Crystal record: TiNi4S4 (I-42m)

The starting structure is a calculated one from the Alexandria database (agm002182832).

r2SCAN: meta-GGA DFT (our DFT code), gave the structure
HSE06: hybrid DFT (our DFT code), relaxed for itself
PBEsol: plane-wave DFT (our DFT code), relaxed for itself
SevenNet-l3i5: machine-learned potential, relaxed for itself

Computing times, on virtual CPUs of a shared AMD EPYC server
Method | k-points | One run
r2SCAN (our DFT code) | 8×8×8 | 77 s on 1 CPU
PBEsol (our DFT code) | 8×8×8 | 49 s on 1 CPU
MS1 (VASP) | 8×8×8 | not given
r2SCAN (our DFT code, second run) | 8×8×8 | 62 s on 1 CPU
HSE06 (our DFT code) | 8×8×8 | 77 s on 12 CPUs
HSE12 (our DFT code) | 8×8×8 | 81 s on 12 CPUs
SevenNet-l3i5 | n/a | under 1 s on 1 CPU
PBEsol+DMFT (w2dynamics) | 8×8×8 | not given
One run is the wall time to compute the 9-atom cell from scratch, at fixed geometry with those k-points, plus any analysis of its bands, orbitals and charges, which differs between methods. DMFT's k-points and times are for primitive cells, which can have fewer atoms, and one run covers its bands and all the iterations of its loop.

The properties listed below are for a state with no moment on Ni. The formation energy's elemental references include the S8 molecule. HSE06 tends to make a metal's bands too wide and its moments too large, so a GGA is often nearer to measurement. The density of states is a broadened average over interpolated bands, and can be 20% or more from the value at the Fermi level itself.

The crystal is tetragonal, I-42m (No. 121), with a = 5.207 Å, c = 10.287 Å. Its sites are S 8i (0.255, 0.255, 0.1281); Ti 2a (0, 0, 0); Ni 4c (0, 1/2, 0), 4e (0, 0, 0.2546).

Property | Method and value
Formation energy (eV/atom) | r2SCAN gives −0.656, HSE06 gives −0.548, PBEsol gives −0.640, SevenNet-l3i5 gives −0.607
Volume per atom (Å³) | r2SCAN gives 15.49, HSE06 gives 15.44, PBEsol gives 15.12, SevenNet-l3i5 gives 15.72
Bulk modulus (GPa) | r2SCAN gives 116, PBEsol gives 125, SevenNet-l3i5 gives 88
Density of states at E_F (states/eV per atom) | r2SCAN gives 0.80, HSE06 gives 0.52, PBEsol gives 0.79
Shear modulus (GPa) | r2SCAN gives 38, PBEsol gives 39, SevenNet-l3i5 gives 21
Debye temperature from elasticity (K) | r2SCAN gives 375, PBEsol gives 377, SevenNet-l3i5 gives 281
Highest phonon at Γ (cm⁻¹) | PBEsol gives 477, SevenNet-l3i5 gives 337

It has no band gap in r2SCAN, and the states at the Fermi level are mainly Ni d. It has none in HSE06 or HSE12 either. Dynamical mean-field theory (PBEsol+DMFT in w2dynamics; U = 8.5 eV and J = 0.93 eV on Ni d; U = 3.7 eV and J = 0.57 eV on Ti d; a static U of 3 eV on S p) describes the paramagnet at 600 K. Such results depend on U and J, and some true Mott insulators stay metals. The paramagnet is a Fermi liquid. It has a mass enhancement of 1.9 and no large unscreened d moment.

At 0 K, PBEsol finds no imaginary vibration at the zone centre.